Relaxed structures: CsMgTlF4

In CsMgTlF4, every Mg atom was replaced by Ca, Zn or Cd. Each began in the structure of CsMgTlF4, and the atoms and the lattice relaxed within its symmetry.

CsMgTlF4 (I4mm), relaxed in WC (GPAW):
{"group": "I4mm", "cell": {"a": 4.073, "c": 14.795}, "sites": [["Cs", "2a", 0, 0, 0.0006], ["F", "2a", 0, 0, 0.2031], ["F", "2a", 0, 0, 0.4701], ["F", "4b", 0, 0.5, 0.3342], ["Mg", "2a", 0, 0, 0.3377], ["Tl", "2a", 0, 0, 0.7067]]}

CsMgTlF4 (I4mm), relaxed in r2SCAN+D3(BJ) (our DFT code):
{"group": "I4mm", "cell": {"a": 4.058, "c": 14.797}, "sites": [["Cs", "2a", 0, 0, 0.002], ["F", "2a", 0, 0, 0.2047], ["F", "2a", 0, 0, 0.4691], ["F", "4b", 0, 0.5, 0.3341], ["Mg", "2a", 0, 0, 0.338], ["Tl", "2a", 0, 0, 0.7046]]}

CsMgTlF4 (I4mm), relaxed in vdW-DF-cx (SIESTA):
{"group": "I4mm", "cell": {"a": 4.123, "c": 14.614}, "sites": [["Cs", "2a", 0, 0, 0.9977], ["F", "2a", 0, 0, 0.2009], ["F", "2a", 0, 0, 0.4754], ["F", "4b", 0, 0.5, 0.3357], ["Mg", "2a", 0, 0, 0.3389], ["Tl", "2a", 0, 0, 0.7025]]}

CsCaTlF4 (I4mm), unstable to distortion according to a learned potential, relaxed in PBEsol (our DFT code):
{"group": "I4mm", "cell": {"a": 4.434, "c": 14.231}, "sites": [["Ca", "2a", 0, 0, 0.3405], ["Cs", "2a", 0, 0, 0.9915], ["F", "2a", 0, 0, 0.1855], ["F", "2a", 0, 0, 0.5009], ["F", "4b", 0, 0.5, 0.3377], ["Tl", "2a", 0, 0, 0.6928]]}

CsCaTlF4 (I4mm), unstable to distortion according to a learned potential, relaxed in WC (GPAW):
{"group": "I4mm", "cell": {"a": 4.437, "c": 14.211}, "sites": [["Ca", "2a", 0, 0, 0.3406], ["Cs", "2a", 0, 0, 0.9911], ["F", "2a", 0, 0, 0.1853], ["F", "2a", 0, 0, 0.5016], ["F", "4b", 0, 0.5, 0.3377], ["Tl", "2a", 0, 0, 0.6927]]}

CsCaTlF4 (I4mm), unstable to distortion according to a learned potential, relaxed in HSE06 (our DFT code):
{"group": "I4mm", "cell": {"a": 4.489, "c": 14.559}, "sites": [["Ca", "2a", 0, 0, 0.3405], ["Cs", "2a", 0, 0, 0.9928], ["F", "2a", 0, 0, 0.1873], ["F", "2a", 0, 0, 0.4977], ["F", "4b", 0, 0.5, 0.3375], ["Tl", "2a", 0, 0, 0.6934]]}

CsZnTlF4 (I4mm), relaxed in PBEsol (our DFT code):
{"group": "I4mm", "cell": {"a": 4.179, "c": 14.449}, "sites": [["Cs", "2a", 0, 0, 0.9962], ["F", "2a", 0, 0, 0.2012], ["F", "2a", 0, 0, 0.4735], ["F", "4b", 0, 0.5, 0.3343], ["Tl", "2a", 0, 0, 0.709], ["Zn", "2a", 0, 0, 0.3381]]}

CsZnTlF4 (I4mm), relaxed in WC (GPAW):
{"group": "I4mm", "cell": {"a": 4.172, "c": 14.475}, "sites": [["Cs", "2a", 0, 0, 0.9963], ["F", "2a", 0, 0, 0.2011], ["F", "2a", 0, 0, 0.4733], ["F", "4b", 0, 0.5, 0.3342], ["Tl", "2a", 0, 0, 0.7096], ["Zn", "2a", 0, 0, 0.3379]]}

CsCdTlF4 (I4mm), unstable to distortion according to a learned potential, relaxed in PBEsol (our DFT code):
{"group": "I4mm", "cell": {"a": 4.435, "c": 14.144}, "sites": [["Cd", "2a", 0, 0, 0.3413], ["Cs", "2a", 0, 0, 0.9908], ["F", "2a", 0, 0, 0.1868], ["F", "2a", 0, 0, 0.4977], ["F", "4b", 0, 0.5, 0.3349], ["Tl", "2a", 0, 0, 0.7003]]}

CsCdTlF4 (I4mm), unstable to distortion according to a learned potential, relaxed in WC (GPAW):
{"group": "I4mm", "cell": {"a": 4.432, "c": 14.139}, "sites": [["Cd", "2a", 0, 0, 0.3413], ["Cs", "2a", 0, 0, 0.9906], ["F", "2a", 0, 0, 0.1869], ["F", "2a", 0, 0, 0.4975], ["F", "4b", 0, 0.5, 0.3346], ["Tl", "2a", 0, 0, 0.7011]]}

CsCdTlF4 (I4mm), unstable to distortion according to a learned potential, relaxed in r2SCAN+D3(BJ) (our DFT code):
{"group": "I4mm", "cell": {"a": 4.417, "c": 14.259}, "sites": [["Cd", "2a", 0, 0, 0.3415], ["Cs", "2a", 0, 0, 0.9918], ["F", "2a", 0, 0, 0.1878], ["F", "2a", 0, 0, 0.4971], ["F", "4b", 0, 0.5, 0.3349], ["Tl", "2a", 0, 0, 0.6988]]}

CsCdTlF4 (I4mm), unstable to distortion according to a learned potential, relaxed in HSE06 (our DFT code):
{"group": "I4mm", "cell": {"a": 4.48, "c": 14.553}, "sites": [["Cd", "2a", 0, 0, 0.3405], ["Cs", "2a", 0, 0, 0.993], ["F", "2a", 0, 0, 0.1892], ["F", "2a", 0, 0, 0.4924], ["F", "4b", 0, 0.5, 0.3348], ["Tl", "2a", 0, 0, 0.702]]}

CsCdTlF4 (I4mm), unstable to distortion according to a learned potential, relaxed in vdW-DF-cx (SIESTA):
{"group": "I4mm", "cell": {"a": 4.453, "c": 14.215}, "sites": [["Cd", "2a", 0, 0, 0.3415], ["Cs", "2a", 0, 0, 0.9891], ["F", "2a", 0, 0, 0.1858], ["F", "2a", 0, 0, 0.4992], ["F", "4b", 0, 0.5, 0.336], ["Tl", "2a", 0, 0, 0.699]]}

CsCdTlF4 (I4mm), held on the lattice of CsMgTlF4, relaxed in r2SCAN (our DFT code):
{"group": "I4mm", "cell": {"a": 4.076, "c": 14.948}, "sites": [["Cd", "2a", 0, 0, 0.3491], ["Cs", "2a", 0, 0, 0.0034], ["F", "2a", 0, 0, 0.1897], ["F", "2a", 0, 0, 0.4975], ["F", "4b", 0, 0.5, 0.3259], ["Tl", "2a", 0, 0, 0.6951]]}

CsCdTlF4 (I4mm), held on the lattice of CsMgTlF4, relaxed in PBEsol (our DFT code):
{"group": "I4mm", "cell": {"a": 4.074, "c": 14.789}, "sites": [["Cd", "2a", 0, 0, 0.3496], ["Cs", "2a", 0, 0, 0.0025], ["F", "2a", 0, 0, 0.1879], ["F", "2a", 0, 0, 0.4997], ["F", "4b", 0, 0.5, 0.326], ["Tl", "2a", 0, 0, 0.6949]]}

CsCdTlF4 (I4mm), held on the lattice of CsMgTlF4, relaxed in WC (GPAW):
{"group": "I4mm", "cell": {"a": 4.073, "c": 14.799}, "sites": [["Cd", "2a", 0, 0, 0.3498], ["Cs", "2a", 0, 0, 0.0026], ["F", "2a", 0, 0, 0.1883], ["F", "2a", 0, 0, 0.4995], ["F", "4b", 0, 0.5, 0.3257], ["Tl", "2a", 0, 0, 0.6952]]}

CsCdTlF4 (I4mm), held on the lattice of CsMgTlF4, relaxed in HSE06 (our DFT code):
{"group": "I4mm", "cell": {"a": 4.111, "c": 15.19}, "sites": [["Cd", "2a", 0, 0, 0.3467], ["Cs", "2a", 0, 0, 0.0035], ["F", "2a", 0, 0, 0.189], ["F", "2a", 0, 0, 0.4944], ["F", "4b", 0, 0.5, 0.3286], ["Tl", "2a", 0, 0, 0.6958]]}
